Crystal record: In3Ga2Tl2P7 (R3m)

This crystal was derived from In3Ga2Al2Sb7 (R3m; itself made from InSb by substitution) by replacing Sb by P, then replacing Al by Tl.

We optimised the atoms and lattice with plane-wave r2SCAN in our DFT code, keeping the symmetry. For comparison we relaxed it with the hybrid HSE06 (our DFT code) and PBEsol (our DFT code).

Computing times, on virtual CPUs of a shared AMD EPYC server
Method | k-points | One run
r2SCAN (our DFT code) | 7×7×7 | 3.6 min on 1 CPU
PBEsol (our DFT code) | 7×7×7 | 1.9 min on 1 CPU
MS1 (VASP) | 7×7×7 | not given
MS2 (VASP) | 7×7×7 | not given
HSE03 (our DFT code) | 4×4×4 | 89 s on 4 CPUs
HSE06 (our DFT code) | 4×4×4 | 89 s on 4 CPUs
One run is the wall time to compute the 14-atom cell from scratch, at fixed geometry with those k-points, plus any analysis of its bands, orbitals and charges, which differs between methods. Semilocal runs correct the energies, forces and stresses of HSE03 (our DFT code) and HSE06 (our DFT code) for a coarse k-mesh, and a single run's time leaves them out.

Spin-orbit coupling is left out of the properties listed below, though the crystal holds Tl. The formation energy's elemental references include orthorhombic P. The HSE06 k-mesh is coarse, which can put its gap about 0.1 eV off.

Property | Method and value
Band gap (eV) | r2SCAN gives 0.33, HSE06 gives 0.73, PBEsol gives 0.00
Formation energy (eV/atom) | r2SCAN gives −0.227, HSE06 gives −0.211, PBEsol gives −0.109
Volume per atom (Å³) | r2SCAN gives 24.65, HSE06 gives 24.58, PBEsol gives 24.33
Bulk modulus (GPa) | PBEsol gives 66

In r2SCAN the valence edge is mainly P p; the conduction edge is mainly P s, Tl s and Ga s.

At 0 K, r2SCAN finds no imaginary vibration at the zone centre.

The crystal is trigonal (R3m). Its primitive cell in POSCAR format:
In3Ga2Tl2P7
1.0
2.0546 3.5587 0
-2.0546 3.5587 0
0 -2.3725 23.5945
Tl Ga In P
2 2 3 7
Direct
0.1445 0.1445 0.4334
0.7122 0.7122 0.1365
0.2834 0.2834 0.8503
0.5734 0.5734 0.7201
0.9963 0.9963 0.9888
0.8608 0.8608 0.5825
0.4286 0.4286 0.2857
0.96 0.96 0.8801
0.25 0.25 0.7499
0.5401 0.5401 0.6202
0.8249 0.8249 0.4747
0.1078 0.1078 0.3234
0.3926 0.3926 0.1778
0.6755 0.6755 0.0265